Relaxed structures: TaMoS2Se2

In TaMoS2Se2, every Mo atom was replaced by Ti, W or Re. Each began in the structure of TaMoS2Se2, and the atoms and the lattice relaxed within its symmetry.

TaMoS2Se2 (P3m1), relaxed in PBE+D3(BJ) (VASP):
{"group": "P3m1", "cell": {"a": 3.29, "c": 24.657}, "sites": [["Mo", "1a", 0, 0, 0.3685], ["Mo", "1a", 0, 0, 0.8787], ["S", "1a", 0, 0, 0.1916], ["S", "1a", 0, 0, 0.6922], ["S", "1b", "1/3", "2/3", 0.3077], ["S", "1b", "1/3", "2/3", 0.9394], ["Se", "1a", 0, 0, 0.0579], ["Se", "1a", 0, 0, 0.5586], ["Se", "1b", "1/3", "2/3", 0.4369], ["Se", "1b", "1/3", "2/3", 0.8102], ["Ta", "1b", "1/3", "2/3", 0.1289], ["Ta", "1b", "1/3", "2/3", 0.6295]]}

TaTiS2Se2 (P3m1), relaxed in PBE+D3(BJ) (VASP):
{"group": "P3m1", "cell": {"a": 3.371, "c": 24.287}, "sites": [["S", "1a", 0, 0, 0.1925], ["S", "1a", 0, 0, 0.6913], ["S", "1b", "1/3", "2/3", 0.3073], ["S", "1b", "1/3", "2/3", 0.9396], ["Se", "1a", 0, 0, 0.0593], ["Se", "1a", 0, 0, 0.5579], ["Se", "1b", "1/3", "2/3", 0.435], ["Se", "1b", "1/3", "2/3", 0.8115], ["Ta", "1b", "1/3", "2/3", 0.1304], ["Ta", "1b", "1/3", "2/3", 0.629], ["Ti", "1a", 0, 0, 0.3653], ["Ti", "1a", 0, 0, 0.881]]}

TaWS2Se2 (P3m1), relaxed in PBE+D3(BJ) (VASP):
{"group": "P3m1", "cell": {"a": 3.29, "c": 24.73}, "sites": [["S", "1a", 0, 0, 0.1915], ["S", "1a", 0, 0, 0.692], ["S", "1b", "1/3", "2/3", 0.3077], ["S", "1b", "1/3", "2/3", 0.9394], ["Se", "1a", 0, 0, 0.0582], ["Se", "1a", 0, 0, 0.5588], ["Se", "1b", "1/3", "2/3", 0.4372], ["Se", "1b", "1/3", "2/3", 0.8098], ["Ta", "1b", "1/3", "2/3", 0.129], ["Ta", "1b", "1/3", "2/3", 0.6295], ["W", "1a", 0, 0, 0.3686], ["W", "1a", 0, 0, 0.8784]]}

TaReS2Se2 (P3m1), spin-polarized, unstable to distortion according to a learned potential, relaxed in PBE+D3(BJ) (VASP):
{"group": "P3m1", "cell": {"a": 3.319, "c": 23.95}, "sites": [["Re", "1a", 0, 0, 0.3704], ["Re", "1a", 0, 0, 0.8766], ["S", "1a", 0, 0, 0.1933], ["S", "1a", 0, 0, 0.6936], ["S", "1b", "1/3", "2/3", 0.3108], ["S", "1b", "1/3", "2/3", 0.9362], ["Se", "1a", 0, 0, 0.0568], ["Se", "1a", 0, 0, 0.557], ["Se", "1b", "1/3", "2/3", 0.4393], ["Se", "1b", "1/3", "2/3", 0.8076], ["Ta", "1b", "1/3", "2/3", 0.1292], ["Ta", "1b", "1/3", "2/3", 0.6292]]}
